Relaxed structures: K2LiBO3

In K2LiBO3, one O atom in 18 (site 3 of 3) was replaced by N or P. All runs used one cell of 42 atoms, in which the atoms and the lattice relaxed.

K2LiBO3 (P1), relaxed in HSE06:
42
Lattice="-2.7818 3.0508 -7.2142 8.7237 0.0002 0.0164 1.5799 -6.1019 -7.2061" pbc="T T T"
O 3.415 -3.423 -12.895
B 4.109 -2.207 -12.864
K 1.133 -2.04 -12.077
O 3.78 -1.195 -12.004
K 6.731 -2.048 -10.801
O 5.323 -4.246 -9.606
O 0.961 -1.195 -9.614
K 7.969 -5.092 -9.533
K 3.607 -2.041 -9.541
K -0.755 1.01 -9.549
B 0.631 -2.207 -8.754
B 4.993 -5.258 -8.746
O 1.324 -3.424 -8.723
O 5.686 -0.373 -8.714
B 4.993 0.844 -8.746
O 3.982 -5.09 -7.799
O -0.379 -2.039 -7.807
O 3.982 1.012 -7.799
Li 2.813 -3.621 -7.427
Li 7.175 -0.57 -7.418
Li 2.813 2.48 -7.427
K 5.942 -3.064 -7.198
K 1.58 -0.013 -7.206
K 5.942 3.038 -7.198
Li 9.07 -3.621 -6.969
Li 4.709 -0.57 -6.977
Li 0.347 2.48 -6.985
O 7.901 -5.09 -6.596
O 3.54 -2.039 -6.605
O -0.822 1.012 -6.613
O 1.835 -3.423 -5.689
B 2.529 -2.207 -5.658
O 6.197 -0.372 -5.681
B 6.891 0.844 -5.65
K 8.277 -2.04 -4.855
K 3.915 1.011 -4.863
O 2.2 -1.195 -4.798
O 6.562 1.856 -4.789
K 5.151 -2.047 -3.595
K 0.79 1.003 -3.603
O 8.104 -1.195 -2.392
O 4.106 -0.372 -1.509

K2LiBO3 (started in P1), relaxed in PBEsol:
{"group": "C2", "cell": {"a": 8.689, "b": 6.074, "c": 7.291, "beta": 102.68}, "sites": [["B", "4c", 0.1475, 0.6387, 0.2167], ["K", "2a", 0, 0.9965, 0], ["K", "2b", 0, 0.1634, 0.5], ["K", "4c", 0.1739, 0.6668, 0.6756], ["Li", "4c", 0.1354, 0.4051, 0.9681], ["O", "4c", 0.0669, 0.4372, 0.2138], ["O", "4c", 0.1296, 0.8089, 0.3349], ["O", "4c", 0.2414, 0.664, 0.0842]]}

K2LiBO3 (started in P1), relaxed in r2SCAN:
{"group": "C2", "cell": {"a": 8.716, "b": 6.062, "c": 7.33, "beta": 102.94}, "sites": [["B", "4c", 0.1477, 0.6387, 0.7166], ["K", "2a", 0, 0.1622, 0], ["K", "2b", 0, 0.9999, 0.5], ["K", "4c", 0.1741, 0.6642, 0.1763], ["Li", "4c", 0.1354, 0.4064, 0.4687], ["O", "4c", 0.0675, 0.4372, 0.7116], ["O", "4c", 0.13, 0.8069, 0.8352], ["O", "4c", 0.2408, 0.6661, 0.5856]]}

N substituting for O (site 3 of 3) in K2LiBO3 (P1), 1 in 18, spin-polarized, relaxed in HSE06:
42
Lattice="-2.8006 3.0629 -7.2206 8.816 0.0408 0.0212 1.5646 -6.0585 -7.1735" pbc="T T T"
O 3.376 -3.4 -12.863
B 4.053 -2.185 -12.745
K 1.066 -2.007 -12.029
O 3.625 -1.125 -11.982
K 6.756 -1.997 -10.842
O 5.358 -4.182 -9.574
O 0.933 -1.15 -9.572
K -0.769 1.031 -9.564
K 8.04 -4.999 -9.497
K 3.616 -1.952 -9.498
B 5.044 0.919 -8.761
B 5.021 -5.195 -8.719
O 1.354 -3.374 -8.699
B 0.624 -2.177 -8.726
O 5.731 -0.301 -8.726
O 3.995 -5.04 -7.788
O -0.395 -2.051 -7.78
O 4.028 1.095 -7.817
Li 2.789 2.497 -7.457
Li 2.861 -3.559 -7.404
Li 7.244 -0.528 -7.437
K 5.989 -3.017 -7.162
K 1.588 0.026 -7.193
K -2.742 3.029 -7.243
Li 0.443 -3.584 -6.969
Li 4.766 -0.496 -6.991
Li 0.332 2.5 -6.999
O 3.576 -1.949 -6.606
O -0.844 1.022 -6.645
N 8.052 -5.042 -6.296
O 1.892 -3.344 -5.672
O 6.272 -0.329 -5.705
B 6.975 0.882 -5.662
B 2.576 -2.125 -5.648
K 8.354 -1.989 -4.85
K 3.98 1.093 -4.885
O 2.245 -1.118 -4.783
O 6.663 1.88 -4.781
K 5.148 -1.987 -3.63
K 0.825 1.012 -3.584
O 8.19 -1.134 -2.396
O 4.158 -0.349 -1.501

N substituting for O (site 3 of 3) in K2LiBO3 (P1), 1 in 18, spin-polarized, relaxed in PBEsol:
42
Lattice="-2.7712 3.0427 -7.1171 8.7758 0.038 -0.0002 1.5767 -6.0374 -7.0895" pbc="T T T"
O 3.375 -3.416 -12.676
B 4.069 -2.2 -12.587
K 1.086 -2.004 -11.875
O 3.646 -1.118 -11.829
K 6.735 -2.003 -10.737
O 5.373 -4.147 -9.473
O 0.993 -1.121 -9.456
K 8.029 -4.969 -9.393
K 3.635 -1.954 -9.377
K -0.738 1.016 -9.44
B 5.049 0.911 -8.674
B 5.023 -5.179 -8.636
O 1.38 -3.379 -8.615
B 0.657 -2.169 -8.632
O 5.734 -0.319 -8.65
O 3.987 -5.033 -7.703
O -0.383 -2.052 -7.697
O 4.021 1.077 -7.73
Li 7.225 -0.542 -7.366
Li 2.801 2.489 -7.37
Li 2.86 -3.56 -7.321
K 5.985 -3.021 -7.088
K 1.603 0.021 -7.101
K -2.72 3.004 -7.136
Li 9.22 -3.552 -6.877
Li 4.763 -0.509 -6.902
Li 0.343 2.47 -6.901
O 3.585 -1.957 -6.525
O -0.816 0.999 -6.549
N 8.028 -5.032 -6.243
O 1.888 -3.349 -5.577
B 2.572 -2.12 -5.568
O 6.245 -0.35 -5.619
B 6.949 0.871 -5.59
K 8.331 -1.976 -4.814
K 3.969 1.087 -4.829
O 2.227 -1.092 -4.721
O 6.621 1.892 -4.73
K 5.142 -1.981 -3.576
K 0.828 0.991 -3.529
O 8.178 -1.103 -2.397
O 4.144 -0.366 -1.517

N substituting for O (site 3 of 3) in K2LiBO3 (P1), 1 in 18, spin-polarized, relaxed in r2SCAN:
42
Lattice="-2.7606 3.0397 -7.1419 8.8019 0.0352 -0.0246 1.603 -6.0256 -7.1244" pbc="T T T"
O 3.437 -3.404 -12.759
B 4.117 -2.185 -12.653
K 1.13 -2.013 -11.944
O 3.685 -1.117 -11.895
K 6.824 -2.009 -10.758
K 8.081 -4.989 -9.452
O 5.42 -4.146 -9.528
O 1.007 -1.13 -9.512
K -0.718 1.016 -9.471
K 3.671 -1.965 -9.437
B 5.065 -5.166 -8.687
B 0.677 -2.165 -8.677
O 5.765 -0.318 -8.688
B 5.085 0.909 -8.723
O 1.4 -3.369 -8.646
O 4.032 -5.007 -7.757
O 4.06 1.089 -7.782
O -0.359 -2.037 -7.744
Li 2.892 -3.541 -7.36
Li 7.268 -0.534 -7.413
Li 2.823 2.484 -7.405
K -2.702 3.022 -7.158
K 6.016 -2.987 -7.134
K 1.625 0.035 -7.141
Li 0.472 -3.57 -6.917
Li 4.795 -0.5 -6.949
Li 0.368 2.477 -6.938
O 3.606 -1.939 -6.551
O -0.805 1.012 -6.565
N 8.068 -5.015 -6.289
O 6.292 -0.352 -5.676
O 1.917 -3.344 -5.626
B 2.594 -2.117 -5.6
B 6.989 0.866 -5.633
K 8.363 -2.01 -4.853
K 3.994 1.069 -4.862
O 6.661 1.872 -4.764
O 2.244 -1.104 -4.747
K 5.156 -1.993 -3.616
K 0.826 0.986 -3.564
O 8.206 -1.115 -2.427
O 4.152 -0.364 -1.523

P substituting for O (site 3 of 3) in K2LiBO3 (P1), 1 in 18, spin-polarized, relaxed in HSE06:
42
Lattice="-2.8084 3.2281 -7.3982 9.0328 0.2296 0.0282 1.4684 -5.9834 -7.1408" pbc="T T T"
P 5.542 -1.57 -13.193
O 3.186 -3.234 -13.018
B 3.709 -2.006 -12.744
K 0.661 -1.746 -12.197
O 3.115 -0.947 -12.166
K 7.01 -1.945 -10.323
O 0.845 -0.922 -9.697
K 3.635 -1.589 -9.63
O 5.476 -4.017 -9.441
B 0.609 -1.974 -8.861
O 5.884 -0.013 -8.859
B 5.183 1.192 -8.947
O 1.432 -3.104 -8.807
B 5.044 -5.058 -8.663
O 4.128 1.371 -8.047
O -0.456 -1.936 -7.95
O 3.954 -4.925 -7.805
Li 7.409 -0.203 -7.59
Li 2.831 2.668 -7.607
Li 2.964 -3.315 -7.503
K 1.613 0.251 -7.334
Li 0.307 2.676 -7.204
Li 0.598 -3.266 -7.087
K 6.074 -2.775 -7.068
Li 4.913 -0.176 -7.142
O 3.691 -1.603 -6.752
O -0.91 1.179 -6.817
O 6.464 -0.043 -5.862
O 1.992 -2.975 -5.833
B 2.712 -1.79 -5.775
B 7.204 1.144 -5.755
K 8.676 -1.568 -4.919
K 4.16 1.321 -4.886
O 2.42 -0.82 -4.849
O 7.031 2.02 -4.725
K 0.782 1.296 -3.751
K 5.102 -1.867 -3.671
K 2.005 -1.992 -2.465
O 8.367 -1.041 -2.413
K 6.671 1.055 -2.322
O 4.241 -0.311 -1.486
K 0.215 -0.125 -0.202

P substituting for O (site 3 of 3) in K2LiBO3 (P1), 1 in 18, spin-polarized, relaxed in PBEsol:
42
Lattice="-2.81 3.1757 -7.2419 9.0332 0.2116 0.0236 1.4838 -5.982 -7.0369" pbc="T T T"
P 5.507 -1.604 -12.968
O 3.164 -3.324 -12.748
B 3.7 -2.085 -12.522
O 3.109 -0.99 -11.975
K 0.705 -1.831 -11.948
K 7.015 -1.981 -10.187
K 3.666 -1.583 -9.472
O 0.927 -0.886 -9.531
O 5.482 -4.015 -9.31
B 5.221 1.172 -8.77
O 1.458 -3.119 -8.703
B 0.647 -1.97 -8.738
O 5.905 -0.056 -8.713
B 5.051 -5.084 -8.556
O -0.448 -1.949 -7.85
O 4.155 1.34 -7.867
O 3.92 -4.988 -7.733
Li 2.969 -3.361 -7.408
Li 7.417 -0.269 -7.449
Li 2.843 2.632 -7.444
K -2.618 3.048 -7.335
K 1.635 0.216 -7.174
Li 0.59 -3.296 -6.984
K 6.094 -2.799 -6.987
Li 4.921 -0.234 -6.992
Li 0.29 2.589 -7.05
O -0.901 1.105 -6.655
O 3.708 -1.669 -6.647
O 1.991 -3.04 -5.72
B 2.716 -1.849 -5.669
O 6.454 -0.134 -5.703
B 7.161 1.086 -5.63
K 8.695 -1.603 -4.83
K 4.149 1.311 -4.811
O 2.424 -0.861 -4.75
O 6.881 2.04 -4.685
K 5.058 -1.871 -3.666
K 0.9 1.18 -3.539
K 2.026 -1.985 -2.384
O 8.44 -0.98 -2.356
K 6.672 1.034 -2.305
O 4.258 -0.331 -1.483

P substituting for O (site 3 of 3) in K2LiBO3 (P1), 1 in 18, spin-polarized, relaxed in r2SCAN:
42
Lattice="-2.8008 3.1749 -7.2749 9.0531 0.2112 0.0044 1.5025 -5.9794 -7.0776" pbc="T T T"
P 5.551 -1.613 -13.05
O 3.211 -3.314 -12.836
B 3.735 -2.077 -12.596
K 0.728 -1.845 -12.03
O 3.139 -0.997 -12.046
K 7.084 -1.985 -10.248
O 0.941 -0.922 -9.587
K 3.705 -1.619 -9.534
O 5.513 -4.018 -9.367
B 0.667 -1.983 -8.771
O 5.932 -0.055 -8.765
B 5.245 1.165 -8.842
O 1.463 -3.137 -8.726
B 5.08 -5.073 -8.603
O 4.173 1.341 -7.953
O -0.411 -1.932 -7.868
O 3.969 -4.957 -7.764
Li 7.448 -0.258 -7.503
Li 2.856 2.622 -7.494
Li 2.991 -3.346 -7.437
K -2.599 3.069 -7.402
K 1.646 0.225 -7.231
Li 4.94 -0.22 -7.053
Li 0.311 2.599 -7.088
Li 0.615 -3.288 -7.006
K 6.113 -2.772 -7.029
O 3.717 -1.643 -6.679
O -0.895 1.12 -6.684
O 2.022 -3.03 -5.753
O 6.481 -0.123 -5.773
B 2.732 -1.836 -5.702
B 7.193 1.087 -5.679
K 8.727 -1.588 -4.892
O 2.428 -0.857 -4.785
K 4.166 1.281 -4.839
O 6.933 2.013 -4.711
K 5.098 -1.891 -3.667
K 0.871 1.181 -3.594
K 2.037 -1.995 -2.413
O 8.455 -0.997 -2.401
K 6.688 1.027 -2.315
O 4.253 -0.328 -1.49
